Computed properties of Ga3AlAs2Bi2 (Pm)

The starting structure is that of GaAs (F-43m), with 1/4 of the Ga replaced by Al and 1/2 of the As replaced by Bi in one ordered arrangement.

The geometry is from PBE (VASP, 450 eV cutoff) under symmetry constraints. Values from the machine-learned potential PET-OMat-S follow a separate relaxation.

Computing times, on virtual CPUs of a shared server
Method | k-points | One run
PBE (VASP) | 5×9×5 | 3.3 min on 2 CPUs
r2SCAN (VASP) | 5×9×5 | 6.3 min on 2 CPUs
PET-OMat-S | n/a | under 1 s on 1 CPU
One run is the wall time to compute the 8-atom cell from scratch, at fixed geometry with those k-points, plus any analysis of its bands, orbitals and charges, which differs between methods.

The density of states is a broadened average over interpolated bands, and can be 20% or more from the value at the Fermi level itself.

The crystal is monoclinic (Pm). Its primitive cell in POSCAR format:
Ga3AlAs2Bi2
1.0
7.5103 0 0.0198
0 4.2981 0
-2.4847 0 7.0239
Al Ga As Bi
1 3 2 2
Direct
0.4759 0.5 0.9917
0.0237 0 0.0088
0.0241 0.5 0.5068
0.4809 0 0.4942
0.3757 0.5 0.6262
0.3761 0 0.1242
0.8739 0 0.6248
0.8697 0.5 0.1232

Formation energy (eV/atom): PBE gives −0.121, PET-OMat-S gives −0.104
Bulk modulus (GPa): PET-OMat-S gives 46
Density of states within 0.4 eV of E_F (states/eV per atom): PBE gives 0.12

At 0 K, PET-OMat-S finds no imaginary vibration in a supercell of 16 atoms.